Relaxed structures: Li2NbBiO6

In Li2NbBiO6, one Nb atom in 4 was replaced by Zr, Hf or W. All runs used one cell of 40 atoms, in which the atoms and the lattice relaxed.

Zr substituting for Nb in Li2NbBiO6 (R-3), 1 in 4, spin-polarized, relaxed in PBEsol (VASP):
{"group": "R-3", "cell": {"a": 10.472, "c": 14.376}, "sites": [["Bi", "3a", 0, 0, 0], ["Bi", "9e", 0, 0.5, 0], ["Li", "6c", 0, 0, 0.2156], ["Li", "18f", 0.0028, 0.5005, 0.7853], ["Nb", "9d", 0, 0.5, 0.5], ["O", "18f", 0.0002, 0.6835, 0.7588], ["O", "18f", 0.0037, 0.1843, 0.756], ["O", "18f", 0.015, 0.1724, 0.4208], ["O", "18f", 0.0191, 0.8506, 0.9107], ["Zr", "3b", 0, 0, 0.5]]}

Hf substituting for Nb in Li2NbBiO6 (R-3), 1 in 4, spin-polarized, relaxed in PBEsol (VASP):
{"group": "R-3", "cell": {"a": 10.46, "c": 14.359}, "sites": [["Bi", "3a", 0, 0, 0], ["Bi", "9e", 0, 0.5, 0], ["Hf", "3b", 0, 0, 0.5], ["Li", "6c", 0, 0, 0.2153], ["Li", "18f", 0.0017, 0.5001, 0.7855], ["Nb", "9d", 0, 0.5, 0.5], ["O", "18f", 0.0008, 0.6837, 0.7582], ["O", "18f", 0.0034, 0.1842, 0.7561], ["O", "18f", 0.0158, 0.1716, 0.4216], ["O", "18f", 0.0184, 0.8501, 0.9105]]}

W substituting for Nb in Li2NbBiO6 (R-3), 1 in 4, relaxed in PBEsol (VASP):
{"group": "R-3", "cell": {"a": 10.422, "c": 14.419}, "sites": [["Bi", "3a", 0, 0, 0], ["Bi", "9e", 0, 0.5, 0], ["Li", "6c", 0, 0, 0.2118], ["Li", "18f", 0.0028, 0.5013, 0.7867], ["Nb", "9d", 0, 0.5, 0.5], ["O", "18f", 0.0005, 0.6827, 0.7585], ["O", "18f", 0.0028, 0.184, 0.7567], ["O", "18f", 0.0103, 0.1574, 0.4246], ["O", "18f", 0.0179, 0.8491, 0.9105], ["W", "3b", 0, 0, 0.5]]}
